Relaxed structures: VS2N3Cl2

One point defect at a time was put into VS2N3Cl2: N vacancy (next to 2 S); N vacancy (next to 1 S and 1 V). The perfect cell has 32 atoms. Its lattice was held, and the atoms relaxed.

A neutral N vacancy (next to 2 S) in VS2N3Cl2 (P-1), 32-atom cell, spin-polarized, relaxed in r2SCAN+D3(BJ) (our DFT code):
31
Lattice="-4.7663 -6.8689 -0.0263 4.4028 -0.8775 7.5865 -6.5162 6.8176 -0.0369" pbc="T T T"
N -5.232 -5.144 0.525
N -6.032 1.58 0.555
S -3.869 -4.511 1.07
S -4.686 2.255 1.109
S -1.424 0.689 1.25
S -7.002 0.572 1.267
Cl -6.809 -2.909 2.203
Cl -1.108 -2.89 2.266
Cl -4.742 5.619 2.435
N -3.561 -5.099 2.499
Cl -3.821 -1.2 2.458
N -4.423 1.717 2.564
N -6.539 0.127 2.721
N -0.932 0.202 2.674
V 0.561 0.617 3.608
V -5.016 0.567 3.676
V -7.505 -1.429 3.779
V -1.859 -1.544 3.897
N -0.367 -1.121 4.835
N -5.981 -1.141 4.857
Cl -2.239 -6.552 5.032
N -2.487 -2.711 4.967
Cl -3.077 0.225 5.089
N -3.133 4.267 5.11
Cl -5.761 1.952 5.246
Cl -0.179 1.965 5.227
S -5.62 -1.629 6.282
S 0.115 -1.597 6.266
S -2.207 -3.272 6.414
S -2.559 3.915 6.49
N -0.855 -2.617 6.971

A neutral N vacancy (next to 2 S) in VS2N3Cl2 (P-1), 32-atom cell, spin-polarized, relaxed in rVV10 (our DFT code):
31
Lattice="-4.7878 -6.8716 0.0088 4.475 -0.9529 7.5965 -6.6111 6.8662 -0.1059" pbc="T T T"
N -5.264 -5.138 0.504
N -6.095 1.603 0.488
S -3.873 -4.506 1.047
S -4.72 2.283 1.032
S -7.078 0.59 1.225
S -1.443 0.679 1.206
Cl -6.854 -2.944 2.226
Cl -1.097 -2.946 2.252
Cl -3.849 -1.239 2.431
Cl -4.792 5.609 2.37
N -3.554 -5.114 2.49
N -4.439 1.725 2.503
N -0.927 0.18 2.645
N -6.585 0.132 2.692
V -5.039 0.58 3.636
V 0.581 0.599 3.584
V -7.55 -1.42 3.795
V -1.857 -1.577 3.898
N -0.35 -1.151 4.842
N -6.048 -1.183 4.9
N -2.496 -2.749 4.986
Cl -2.214 -6.556 5.085
Cl -3.091 0.232 5.081
N -3.206 4.273 5.091
Cl -5.794 1.988 5.214
Cl -0.172 1.974 5.216
S -5.628 -1.673 6.323
S 0.148 -1.637 6.29
S -2.219 -3.32 6.453
S -2.699 3.833 6.485
N -0.84 -2.665 7.013

A neutral N vacancy (next to 2 S) in VS2N3Cl2 (P-1), 32-atom cell, spin-polarized, relaxed in LDA (SIESTA):
31
Lattice="-4.5615 -6.4763 0.0024 4.3539 -0.9555 7.3462 -6.3209 6.4875 -0.2153" pbc="T T T"
N -5.02 -4.871 0.346
N -5.789 1.492 0.264
S -4.415 2.173 0.801
S -3.619 -4.251 0.87
S -6.793 0.517 1.014
S -1.428 0.564 1.058
Cl -6.457 -2.902 2.125
Cl -0.951 -2.917 2.189
Cl -4.536 5.21 2.163
N -3.343 -4.825 2.327
Cl -3.642 -1.254 2.271
N -4.192 1.644 2.286
N -6.3 0.092 2.488
N -0.903 0.107 2.508
V -4.789 0.533 3.434
V 0.572 0.529 3.448
V -7.163 -1.38 3.606
V -1.728 -1.515 3.729
N -5.673 -1.096 4.65
N -0.246 -1.094 4.667
N -2.366 -2.645 4.833
Cl -2.074 -6.155 4.926
Cl -2.903 0.27 4.858
Cl -5.566 1.961 4.911
N -3.011 4.002 4.946
Cl -0.177 1.926 4.999
S -5.194 -1.52 6.084
S 0.245 -1.547 6.129
S -2.151 -3.183 6.315
S -2.489 3.636 6.365
N -0.766 -2.534 6.863

A neutral N vacancy (next to 1 S and 1 V) in VS2N3Cl2 (P-1), 32-atom cell, spin-polarized, relaxed in r2SCAN+D3(BJ) (our DFT code):
31
Lattice="-4.7663 -6.8689 -0.0263 4.4028 -0.8775 7.5865 -6.5162 6.8176 -0.0369" pbc="T T T"
N -5.967 1.698 0.5
N -5.11 -5.252 0.724
S -4.623 2.339 1.091
S -1.44 0.576 1.216
S -6.951 0.671 1.181
S -3.872 -4.94 1.718
Cl -1.107 -2.978 2.347
Cl -6.767 -2.863 2.291
Cl -4.694 5.697 2.392
Cl -3.856 -1.272 2.508
N -4.343 1.735 2.52
N -6.501 0.202 2.625
N -1.064 0.084 2.659
V -5.025 0.599 3.597
V 0.462 0.478 3.661
V -1.879 -1.536 3.846
V -7.515 -1.478 3.885
N -6.03 -1.088 4.837
N -0.341 -1.014 4.786
Cl -2.196 -6.424 4.921
N -2.398 -2.671 5.029
Cl -0.1 2.14 5.002
N -3.416 4.245 4.985
Cl -3.097 0.229 5.093
Cl -5.77 1.971 5.191
S 0.192 -1.46 6.22
S -5.546 -1.584 6.261
S -3.092 3.592 6.386
S -2.069 -3.199 6.469
N -0.726 -2.49 6.973
N -1.734 4.22 6.952

A neutral N vacancy (next to 1 S and 1 V) in VS2N3Cl2 (P-1), 32-atom cell, spin-polarized, relaxed in rVV10 (our DFT code):
31
Lattice="-4.7878 -6.8716 0.0088 4.475 -0.9529 7.5965 -6.6111 6.8662 -0.1059" pbc="T T T"
N -6.017 1.731 0.435
N -5.133 -5.257 0.702
S -4.648 2.371 1.035
S -7.021 0.694 1.128
S -1.466 0.567 1.172
S -3.869 -4.953 1.698
Cl -6.819 -2.894 2.271
Cl -4.757 5.698 2.305
Cl -1.114 -3.049 2.352
Cl -3.887 -1.312 2.494
N -4.368 1.747 2.48
N -1.062 0.057 2.63
N -6.557 0.209 2.588
V 0.468 0.447 3.641
V -5.066 0.604 3.57
V -1.891 -1.573 3.851
V -7.581 -1.484 3.88
N -6.081 -1.097 4.838
N -0.331 -1.029 4.793
Cl -2.182 -6.446 4.969
Cl -0.08 2.151 4.967
N -3.472 4.229 4.957
N -2.404 -2.71 5.064
Cl -3.12 0.233 5.104
Cl -5.826 1.996 5.178
S 0.233 -1.49 6.24
S -5.578 -1.608 6.277
S -3.136 3.545 6.366
S -2.059 -3.253 6.518
N -1.756 4.178 6.939
N -0.692 -2.531 7.018

A neutral N vacancy (next to 1 S and 1 V) in VS2N3Cl2 (P-1), 32-atom cell, spin-polarized, relaxed in LDA (SIESTA):
31
Lattice="-4.5615 -6.4763 0.0024 4.3539 -0.9555 7.3462 -6.3209 6.4875 -0.2153" pbc="T T T"
N -5.7 1.639 0.228
N -4.828 -4.963 0.54
S -4.339 2.279 0.835
S -6.727 0.626 0.913
S -1.414 0.498 1.013
S -3.604 -4.628 1.561
Cl -6.415 -2.841 2.108
Cl -4.51 5.325 2.065
Cl -0.954 -2.985 2.293
Cl -3.667 -1.32 2.347
N -4.115 1.663 2.286
N -6.271 0.165 2.385
N -0.995 0.04 2.489
V -4.816 0.545 3.375
V 0.475 0.397 3.495
V -7.188 -1.401 3.626
V -1.748 -1.504 3.709
N -5.722 -1.037 4.587
N -0.225 -0.983 4.653
Cl -0.106 2.091 4.742
N -3.317 3.949 4.716
Cl -2.045 -6.029 4.78
N -2.266 -2.624 4.915
Cl -2.938 0.248 4.901
Cl -5.58 1.937 4.915
S -5.223 -1.515 6.04
S 0.347 -1.43 6.101
S -3.026 3.27 6.129
S -1.966 -3.156 6.375
N -1.648 3.898 6.702
N -0.608 -2.436 6.88
